Relaxed structures: LiFeO2

Films of LiFeO2 with (11-20) faces were cut to different thicknesses. Each has the bulk's composition, and bare surfaces. The in-plane lattice was held at the bulk's, and all atoms relaxed.

The (11-20) surface of LiFeO2 (R-3m), 5.6 Å film, spin-polarized, relaxed in PBEsol:
16
Lattice="4.9462 0 0 -1.5822 4.5797 0 0 0 17.1961" pbc="T T F"
O 0.999 1.155 6.535
O 2.365 3.425 6.535
Fe 2.473 0 6.618
Li -0.791 2.29 6.605
Li 0 0 7.783
Fe 1.682 2.29 7.877
O 3.231 1.221 7.968
O 0.133 3.358 7.968
O 0.924 1.069 9.229
O 2.44 3.511 9.229
Fe 2.473 0 9.319
Li -0.791 2.29 9.413
Li 0 0 10.591
Fe 1.682 2.29 10.578
O 3.156 1.135 10.661
O 0.208 3.444 10.661

The (11-20) surface of LiFeO2 (R-3m), 8.4 Å film, spin-polarized, relaxed in PBEsol:
24
Lattice="4.9462 0 0 -1.5822 4.5797 0 0 0 19.9935" pbc="T T F"
O 0.971 1.156 6.544
O 2.393 3.424 6.544
Li -0.791 2.29 6.594
Fe 2.473 0 6.673
Li 0 0 7.792
Fe 1.682 2.29 7.834
O 3.263 1.209 7.99
O 0.101 3.371 7.99
Fe 2.473 0 9.281
O 0.993 1.188 9.295
O 2.371 3.392 9.295
Li -0.791 2.29 9.358
Li 0 0 10.635
O 3.162 1.102 10.698
Fe 1.682 2.29 10.713
O 0.202 3.477 10.698
O 0.892 1.081 12.003
O 2.472 3.499 12.003
Fe 2.473 0 12.16
Li -0.791 2.29 12.202
Fe 1.682 2.29 13.32
Li 0 0 13.4
O 3.184 1.134 13.449
O 0.18 3.445 13.449
